Relaxed structures: Ba2LaTaO6

In Ba2LaTaO6, one Ba atom in 8 was replaced by Ca or Sc. All runs used one cell of 40 atoms, in which the atoms and the lattice relaxed.

Ca substituting for Ba in Ba2LaTaO6 (R-3), 1 in 8, relaxed in HSE06:
{"group": "R3", "cell": {"a": 12.229, "c": 14.745}, "sites": [["Ba", "3a", 0, 0, 0.7533], ["Ba", "9b", 0.0002, 0.4974, 0.7483], ["Ba", "9b", 0.1669, 0.3398, 0.5848], ["Ca", "3a", 0, 0, 0.2884], ["La", "3a", 0, 0, 0.0061], ["La", "9b", 0.0017, 0.5037, 0.9994], ["O", "9b", 0.0135, 0.2255, 0.7558], ["O", "9b", 0.0137, 0.7239, 0.7623], ["O", "9b", 0.0399, 0.1447, 0.4158], ["O", "9b", 0.054, 0.3797, 0.9049], ["O", "9b", 0.0675, 0.8806, 0.9126], ["O", "9b", 0.1457, 0.6901, 0.913], ["O", "9b", 0.1509, 0.1101, 0.5741], ["O", "9b", 0.1932, 0.0653, 0.0785], ["Ta", "3a", 0, 0, 0.5023], ["Ta", "9b", 0.1667, 0.3373, 0.8339]]}

Ca substituting for Ba in Ba2LaTaO6 (R-3), 1 in 8, relaxed in PBEsol:
{"group": "R3", "cell": {"a": 12.184, "c": 14.621}, "sites": [["Ba", "3a", 0, 0, 0.753], ["Ba", "9b", 0.1634, 0.3336, 0.0811], ["Ba", "9b", 0.1668, 0.3397, 0.5842], ["Ca", "3a", 0, 0, 0.2885], ["La", "3a", 0, 0, 0.0061], ["La", "9b", 0.0019, 0.5044, 0.9992], ["O", "9b", 0.0127, 0.224, 0.7557], ["O", "9b", 0.0131, 0.7212, 0.7624], ["O", "9b", 0.0389, 0.1449, 0.4159], ["O", "9b", 0.0527, 0.3788, 0.9056], ["O", "9b", 0.0658, 0.8794, 0.9129], ["O", "9b", 0.149, 0.6904, 0.9137], ["O", "9b", 0.1511, 0.112, 0.5754], ["O", "9b", 0.1943, 0.064, 0.0766], ["Ta", "3a", 0, 0, 0.5029], ["Ta", "9b", 0.1669, 0.3375, 0.8339]]}

Ca substituting for Ba in Ba2LaTaO6 (R-3), 1 in 8, relaxed in r2SCAN:
{"group": "R3", "cell": {"a": 12.26, "c": 14.748}, "sites": [["Ba", "3a", 0, 0, 0.753], ["Ba", "9b", 0.0004, 0.4973, 0.7483], ["Ba", "9b", 0.1666, 0.3391, 0.5844], ["Ca", "3a", 0, 0, 0.2878], ["La", "3a", 0, 0, 0.0058], ["La", "9b", 0.0019, 0.504, 0.9994], ["O", "9b", 0.0136, 0.7238, 0.7625], ["O", "9b", 0.0137, 0.2262, 0.7558], ["O", "9b", 0.0402, 0.1446, 0.416], ["O", "9b", 0.0545, 0.3798, 0.9053], ["O", "9b", 0.0675, 0.8804, 0.9126], ["O", "9b", 0.1468, 0.69, 0.9129], ["O", "9b", 0.1508, 0.1094, 0.5745], ["O", "9b", 0.1935, 0.0657, 0.0781], ["Ta", "3a", 0, 0, 0.5022], ["Ta", "9b", 0.1669, 0.3376, 0.834]]}

Ca substituting for Ba in Ba2LaTaO6 (R-3), 1 in 8, relaxed in r2SCAN+rVV10:
{"group": "R3", "cell": {"a": 12.227, "c": 14.675}, "sites": [["Ba", "3a", 0, 0, 0.7526], ["Ba", "9b", 0.0004, 0.4971, 0.7484], ["Ba", "9b", 0.1664, 0.3386, 0.5842], ["Ca", "3a", 0, 0, 0.2865], ["La", "3a", 0, 0, 0.0057], ["La", "9b", 0.002, 0.5043, 0.9993], ["O", "9b", 0.0134, 0.7229, 0.7625], ["O", "9b", 0.0138, 0.2259, 0.7557], ["O", "9b", 0.04, 0.1448, 0.4163], ["O", "9b", 0.0543, 0.3794, 0.9057], ["O", "9b", 0.0668, 0.8794, 0.9129], ["O", "9b", 0.1479, 0.6895, 0.9127], ["O", "9b", 0.1509, 0.1097, 0.5751], ["O", "9b", 0.1936, 0.0652, 0.0776], ["Ta", "3a", 0, 0, 0.5022], ["Ta", "9b", 0.167, 0.3377, 0.834]]}

Sc substituting for Ba in Ba2LaTaO6 (R-3), 1 in 8, spin-polarized, relaxed in HSE06:
{"group": "R3", "cell": {"a": 12.234, "c": 14.655}, "sites": [["Ba", "3a", 0, 0, 0.7526], ["Ba", "9b", 0.0028, 0.4977, 0.7474], ["Ba", "9b", 0.1676, 0.3422, 0.5828], ["La", "3a", 0, 0, 0.01], ["La", "9b", 0.0004, 0.5046, 0.9972], ["O", "9b", 0.0119, 0.7213, 0.7663], ["O", "9b", 0.0132, 0.2246, 0.7552], ["O", "9b", 0.0367, 0.1454, 0.4114], ["O", "9b", 0.0502, 0.3799, 0.902], ["O", "9b", 0.0707, 0.8818, 0.9145], ["O", "9b", 0.1514, 0.1127, 0.5723], ["O", "9b", 0.1578, 0.6947, 0.9159], ["O", "9b", 0.197, 0.0687, 0.0751], ["Sc", "3a", 0, 0, 0.313], ["Ta", "3a", 0, 0, 0.5011], ["Ta", "9b", 0.1663, 0.3387, 0.8344]]}

Sc substituting for Ba in Ba2LaTaO6 (R-3), 1 in 8, spin-polarized, relaxed in PBEsol:
{"group": "R3", "cell": {"a": 12.173, "c": 14.517}, "sites": [["Ba", "3a", 0, 0, 0.75], ["Ba", "9b", 0.0015, 0.4953, 0.7473], ["Ba", "9b", 0.1667, 0.3415, 0.5822], ["La", "3a", 0, 0, 0.0097], ["La", "9b", 0.0022, 0.5073, 0.9973], ["O", "9b", 0.0114, 0.7173, 0.7674], ["O", "9b", 0.0123, 0.2239, 0.7558], ["O", "9b", 0.0363, 0.1445, 0.4111], ["O", "9b", 0.0492, 0.3797, 0.9035], ["O", "9b", 0.0691, 0.8785, 0.9157], ["O", "9b", 0.152, 0.1138, 0.5742], ["O", "9b", 0.1677, 0.694, 0.9148], ["O", "9b", 0.1982, 0.0668, 0.0725], ["Sc", "3a", 0, 0, 0.3091], ["Ta", "3a", 0, 0, 0.5023], ["Ta", "9b", 0.1668, 0.34, 0.8345]]}

Sc substituting for Ba in Ba2LaTaO6 (R-3), 1 in 8, spin-polarized, relaxed in r2SCAN:
{"group": "R3", "cell": {"a": 12.26, "c": 14.647}, "sites": [["Ba", "3a", 0, 0, 0.7522], ["Ba", "9b", 0.0025, 0.497, 0.7476], ["Ba", "9b", 0.1669, 0.3411, 0.5827], ["La", "3a", 0, 0, 0.0099], ["La", "9b", 0.0011, 0.5056, 0.9973], ["O", "9b", 0.012, 0.7205, 0.7667], ["O", "9b", 0.0134, 0.2254, 0.7554], ["O", "9b", 0.0371, 0.1451, 0.4113], ["O", "9b", 0.0505, 0.38, 0.9027], ["O", "9b", 0.0705, 0.8806, 0.9147], ["O", "9b", 0.1517, 0.112, 0.5725], ["O", "9b", 0.1617, 0.6944, 0.9153], ["O", "9b", 0.1975, 0.0687, 0.0744], ["Sc", "3a", 0, 0, 0.3111], ["Ta", "3a", 0, 0, 0.5013], ["Ta", "9b", 0.1666, 0.3393, 0.8346]]}

Sc substituting for Ba in Ba2LaTaO6 (R-3), 1 in 8, spin-polarized, relaxed in r2SCAN+rVV10:
{"group": "R3", "cell": {"a": 12.222, "c": 14.567}, "sites": [["Ba", "3a", 0, 0, 0.7521], ["Ba", "9b", 0.002, 0.4962, 0.7477], ["Ba", "9b", 0.1665, 0.3403, 0.5824], ["La", "3a", 0, 0, 0.0106], ["La", "9b", 0.0015, 0.5065, 0.9973], ["O", "9b", 0.0118, 0.7192, 0.7671], ["O", "9b", 0.0132, 0.225, 0.7556], ["O", "9b", 0.0374, 0.1454, 0.4116], ["O", "9b", 0.0505, 0.3797, 0.9035], ["O", "9b", 0.0696, 0.8793, 0.9152], ["O", "9b", 0.1518, 0.1118, 0.573], ["O", "9b", 0.1645, 0.6938, 0.9147], ["O", "9b", 0.1983, 0.0681, 0.0735], ["Sc", "3a", 0, 0, 0.3086], ["Ta", "3a", 0, 0, 0.5009], ["Ta", "9b", 0.1666, 0.3395, 0.8346]]}
